Relaxed structures: InGaPAs

Superlattices of InGaPAs and InGaPSb were built with (001) interfaces. Each has n planes of As and then n of Sb, and n was varied. Indices refer to the conventional cell of the ordered crystal (Pmm2). On the tetragonal axes of the simpler crystal in which P and As aren't told apart, (001) is of the type {001}. Each stands free: its atoms and lattice relaxed, so the two kinds of layer share one in-plane lattice. The two pure crystals are given unstrained, in the same structure.

In2Ga2P2SbAs (Pmm2), 2 + 2 superlattice, relaxed in PBE (VASP):
{"group": "Pmm2", "cell": {"a": 4.182, "b": 4.235, "c": 23.991}, "sites": [["As", "1b", 0, 0.5, 0.6974], ["As", "1b", 0, 0.5, 0.9379], ["Ga", "1a", 0, 0, 0.2537], ["Ga", "1a", 0, 0, 0.5134], ["Ga", "1a", 0, 0, 0.7544], ["Ga", "1a", 0, 0, 0.9947], ["In", "1d", 0.5, 0.5, 0.1106], ["In", "1d", 0.5, 0.5, 0.3702], ["In", "1d", 0.5, 0.5, 0.6298], ["In", "1d", 0.5, 0.5, 0.8702], ["P", "1c", 0.5, 0, 0.0487], ["P", "1c", 0.5, 0, 0.308], ["P", "1c", 0.5, 0, 0.5674], ["P", "1c", 0.5, 0, 0.8081], ["Sb", "1b", 0, 0.5, 0.1879], ["Sb", "1b", 0, 0.5, 0.4474]]}

In2Ga2P2SbAs (Pmm2), 3 + 3 superlattice, relaxed in PBE (VASP):
{"group": "Pmm2", "cell": {"a": 4.189, "b": 4.241, "c": 35.884}, "sites": [["As", "1b", 0, 0.5, 0.6348], ["As", "1b", 0, 0.5, 0.7951], ["As", "1b", 0, 0.5, 0.9555], ["Ga", "1a", 0, 0, 0.1659], ["Ga", "1a", 0, 0, 0.3391], ["Ga", "1a", 0, 0, 0.5121], ["Ga", "1a", 0, 0, 0.6728], ["Ga", "1a", 0, 0, 0.833], ["Ga", "1a", 0, 0, 0.9933], ["In", "1d", 0.5, 0.5, 0.0706], ["In", "1d", 0.5, 0.5, 0.2436], ["In", "1d", 0.5, 0.5, 0.4167], ["In", "1d", 0.5, 0.5, 0.5897], ["In", "1d", 0.5, 0.5, 0.75], ["In", "1d", 0.5, 0.5, 0.9103], ["P", "1c", 0.5, 0, 0.0293], ["P", "1c", 0.5, 0, 0.2022], ["P", "1c", 0.5, 0, 0.3752], ["P", "1c", 0.5, 0, 0.5481], ["P", "1c", 0.5, 0, 0.7086], ["P", "1c", 0.5, 0, 0.8689], ["Sb", "1b", 0, 0.5, 0.1221], ["Sb", "1b", 0, 0.5, 0.2951], ["Sb", "1b", 0, 0.5, 0.4681]]}
